Computed properties of YZrCo2 (P4/mmm)

The starting structure is a calculated one from the Alexandria database (agm003176721).

How was it computed?
Our DFT code relaxed the cell in PBEsol, with our DFT code's soft PAW datasets, plane waves to 420 eV, Gaussian smearing of 0.1 eV. A copy was also relaxed with the hybrid HSE06 (our DFT code) and the machine-learned potential MACE-MPA-0.

Computing times, on virtual CPUs of a shared AMD EPYC server
Method | k-points | One run
PBEsol (our DFT code) | 11×11×6 | 70 s on 1 CPU
r2SCAN (VASP) | 11×11×6 | not given
MS0 (VASP) | 11×11×6 | not given
r2SCAN (our DFT code) | 11×11×6 | 69 s on 1 CPU
HSE06 (our DFT code) | 9×9×5 | 84 s on 16 CPUs
MACE-MPA-0 | n/a | under 1 s on 1 CPU
PBEsol+DMFT (w2dynamics) | 16×16×8 | not given
One run is the wall time to compute the 4-atom cell from scratch, at fixed geometry with those k-points, plus any analysis of its bands, orbitals and charges, which differs between methods. DMFT's k-points and times are for primitive cells, which can have fewer atoms, and one run covers its bands and all the iterations of its loop.

HSE06 tends to make a metal's bands too wide and its moments too large, so a GGA is often nearer to measurement. Bulk YZrCo2 was computed with parallel spins. At its relaxed geometry under PBEsol, one antiparallel start ends within 15 meV per magnetic atom, so the true order is left open.

What does the calculation predict?
Property | Method and value
Formation energy (eV/atom) | PBEsol gives −0.232, HSE06 gives −0.432, MACE-MPA-0 gives −0.224
Spin moment per atom (μB) | PBEsol gives 0.23, HSE06 gives 0.34
Volume per atom (Å³) | PBEsol gives 16.74, HSE06 gives 18.52, MACE-MPA-0 gives 17.57
Bulk modulus (GPa) | MACE-MPA-0 gives 109

It has no band gap in PBEsol. It has none in HSE06 either. With 15×15×7 k-points in place of 11×11×6, PBEsol gives a spin moment per atom of 0.20 μB. All-electron LDA in the program FLEUR disagrees on the spin moment per atom, giving 0.00 μB. Dynamical mean-field theory (PBEsol+DMFT in w2dynamics; U = 7.3 eV and J = 0.88 eV on Co d) describes the paramagnet at 600 K. Such results depend on U and J. The paramagnet is a Fermi liquid. It has a mass enhancement of 1.7 and no large unscreened d moment.

What is known of its stability?
At 0 K, r2SCAN in our DFT code finds no imaginary vibration at the zone centre.

Where are the atoms?
data_YZrCo2
_symmetry_space_group_name_H-M 'P4/mmm'
_symmetry_Int_Tables_number 123
_cell_length_a 3.196
_cell_length_b 3.196
_cell_length_c 6.555
_cell_angle_alpha 90
_cell_angle_beta 90
_cell_angle_gamma 90
loop_
_atom_site_label
_atom_site_fract_x
_atom_site_fract_y
_atom_site_fract_z
Co1 0.5 0.5 0.2806
Y1 0 0 0
Zr1 0 0 0.5